AuLi2AsS4 (P-42m)

AuLi2AsS4 was derived from AuCu2AsS4 (P-42m; itself made from Cu3AsS4 by substitution) by replacing Cu by Li.

How was it computed?
PBEsol: plane-wave DFT (VASP), gave the structure
PET-OMat-S: machine-learned potential, relaxed for itself
MS2: meta-GGA DFT (GPAW), at the PBEsol geometry

Computing times, on virtual CPUs of a shared server
Method | k-points | One run
PBEsol (VASP) | 7×7×7 | not given
MS2 (GPAW) | 7×7×7 | 5.1 min on 2 CPUs
PET-OMat-S | n/a | under 1 s on 1 CPU
One run is the wall time to compute the 8-atom cell from scratch, at fixed geometry with those k-points, plus any analysis of its bands, orbitals and charges, which differs between methods.

The formation energy's elemental references include the S8 molecule.

What does the calculation predict?
Property | PBEsol | PET-OMat-S | MS2
Band gap (eV) | 0.28 | n/a | 0.44
Formation energy (eV/atom) | −0.499 | −0.499 | n/a
Volume per atom (Å³) | 20.39 | 21.34 | n/a
Highest TO phonon at Γ (cm⁻¹) | n/a | 364 | n/a

What is known of its stability?
At 0 K, local-orbital WC in the program SIESTA finds no imaginary vibration at the zone centre, though PET-OMat-S finds a vibration that is very soft or unstable.

Where are the atoms?
{"space_group": "P-42m (No. 111)", "abc_angstrom": [5.448, 5.448, 5.495], "angles": [90, 90, 90], "sites": [["S", "4n", 0.2314, 0.2314, 0.2385], ["Li", "2f", 0, 0.5, 0.5], ["As", "1a", 0, 0, 0], ["Au", "1d", 0.5, 0.5, 0]]}

Li has 4 S at 2.41 Å; As has 4 S at 2.21 Å; Au has 4 S at 2.45 Å.